Computed properties of WAu5 (R32)

This crystal was built from WPt5 (R32) by replacing Pt by Au.

Method
The geometry is from r2SCAN (our DFT code, 500 eV cutoff) under symmetry constraints. Values from PBEsol (our DFT code) follow a separate relaxation.

Computing times, on virtual CPUs of a shared AMD EPYC server
Method | k-points | One run
r2SCAN (our DFT code) | 9×9×9 | 1.8 min on 1 CPU
PBEsol (our DFT code) | 9×9×9 | 55 s on 1 CPU
LAK (VASP) | 9×9×9 | not given
TASK (VASP) | 9×9×9 | not given
HSE06 (our DFT code) | 7×7×7 | 68 s on 6 CPUs
One run is the wall time to compute the 6-atom cell from scratch, at fixed geometry with those k-points, plus any analysis of its bands, orbitals and charges, which differs between methods.

The plasma energy is the unscreened one, from the bands' slopes on the Fermi surface, which was sampled on a fine grid of its own, and not on the k-mesh. It is not the plasmon's energy, which is shifted by transitions between bands. Among metals that have been measured, Drude fits to optical data mostly come within 10% of such values for simple and noble metals. They are up to about 40% lower for transition metals and their compounds, and lower still for strongly correlated ones. The mean over directions is a root mean square. Spin-orbit coupling can matter with Au and W: in tests on metals with 5d elements, it lowered the plasma energy by 5% typically and 17% at most. The resistivity is only the part that phonons cause in a perfect, ordered crystal, by the Boltzmann equation with harmonic phonons and no thermal expansion. In tests, half of 74 compounds measured 1.1 to 2 times r2SCAN's value, or 1.2 to 2.1 times PBEsol's, in part from their defects. A quarter measured more, carbides often several times as much, and a few about a third less than was computed. Spin-orbit coupling is left out, and can matter with Au or W: in tests with Ta, W, Re, Ir and Pt, leaving it out put the resistivity 4 to 36% low. With a mean free path under about 3 nm a real metal's resistivity begins to saturate. That is left out, and may be why PBEsol puts titanium's and vanadium's about 25% high. The mean over directions is the inverse of the mean conductivity, and is near a polycrystal's value.

Structure
The crystal is trigonal (R32). Its primitive cell in extended XYZ format, in Å:
6
Lattice="2.4509 1.415 4.9401 -2.4509 1.415 4.9401 0 -2.83 4.9401" pbc="T T T"
W 0 0 0
Au 0 0 4.971
Au 0 0 9.85
Au -1.675 0 7.41
Au 0.837 -1.45 7.41
Au 0.837 1.45 7.41

Properties
Method | Formation energy (eV/atom) | Volume per atom (Å³) | Resistivity from phonons at 300 K (mean over directions), in μΩ cm | Drude plasma energy (mean over directions), in eV
r2SCAN | 0.406 | 17.13 | n/a | 3.04
PBEsol | 0.338 | 16.69 | 80.7 | 2.94

It has no band gap in r2SCAN, and the states at the Fermi level are mainly W d and Au d. It has none in HSE06 either.

Stability
At 0 K, PBEsol finds no imaginary vibration in a supercell of 162 atoms, though the machine-learned potential SevenNet-0 finds almost no stiffness against one strain. In r2SCAN it is unstable against its elements.